Relaxed structures: SnGeO4

In SnGeO4, every Ge atom was replaced by Si or Hf. Each began in the structure of SnGeO4, and the atoms and the lattice relaxed within its symmetry.

SnHfO4 (P-421m), held on the lattice of SnGeO4, relaxed in PBEsol:
{"group": "P-42_1m", "cell": {"a": 4.598, "c": 6.109}, "sites": [["Hf", "2c", 0, 0.5, 0.6224], ["O", "4e", 0.1964, 0.6964, 0.3702], ["O", "4e", 0.1999, 0.6999, 0.874], ["Sn", "2c", 0, 0.5, 0.1205]]}
